Crystal record: Zn4ScGaO7 (P63/mmc)

This crystal was built from Zn4InGaO7 (P63/mmc) by replacing In by Sc.

How was it computed?
We optimised the atoms and lattice with plane-wave PBEsol in VASP, keeping the symmetry. We then ran the hybrid HSE06 (VASP) on the result. For comparison we relaxed it with the machine-learned potential MACE-MPA-0+D3(BJ).

Computing times, on virtual CPUs of a shared AMD EPYC server
Method | k-points | One run
PBEsol (VASP) | 7×7×1 | 5.4 min on 2 CPUs
r2SCAN (VASP) | 7×7×1 | 3 min on 8 CPUs
HSE06 (VASP) | 4×4×1 | 15 min on 16 CPUs
RS-DDH (VASP) | 4×4×1 | 12 min on 16 CPUs
MACE-MPA-0+D3(BJ) | n/a | under 1 s on 1 CPU
One run is the wall time to compute the 26-atom cell from scratch, at fixed geometry with those k-points, plus any analysis of its bands, orbitals and charges, which differs between methods. One run of RS-DDH (VASP) leaves out the run for its permittivity.

Where are the atoms?
{"space_group": "P63/mmc (No. 194)", "abc_angstrom": [3.254, 3.254, 32.791], "angles": [90, 90, 120], "sites": [["O", "2b", 0, 0, 0.25], ["O", "4e", 0, 0, 0.11], ["O", "4f", 0.3333, 0.6667, 0.0309], ["O", "4f", 0.3333, 0.6667, 0.1894], ["Zn", "4e", 0, 0, 0.17], ["Zn", "4f", 0.3333, 0.6667, 0.0906], ["Ga", "2c", 0.3333, 0.6667, 0.25], ["Sc", "2a", 0, 0, 0]]}

What does the calculation predict?
Property | Method and value
Band gap (eV) | PBEsol gives 1.41, HSE06 gives 3.20
Formation energy (eV/atom) | PBEsol gives −1.992, MACE-MPA-0+D3(BJ) gives −2.085
Volume per atom (Å³) | PBEsol gives 11.56, MACE-MPA-0+D3(BJ) gives 11.82
Bulk modulus (GPa) | PBEsol gives 162, MACE-MPA-0+D3(BJ) gives 155
Harmonic-mean electron mass (m_e) | PBEsol gives 0.256

In PBEsol the gap is direct; the valence edge is mainly O p and Zn d; the conduction edge is mainly O s and Zn s.

What is known of its stability?
At 0 K, PBEsol finds no imaginary vibration at the zone centre.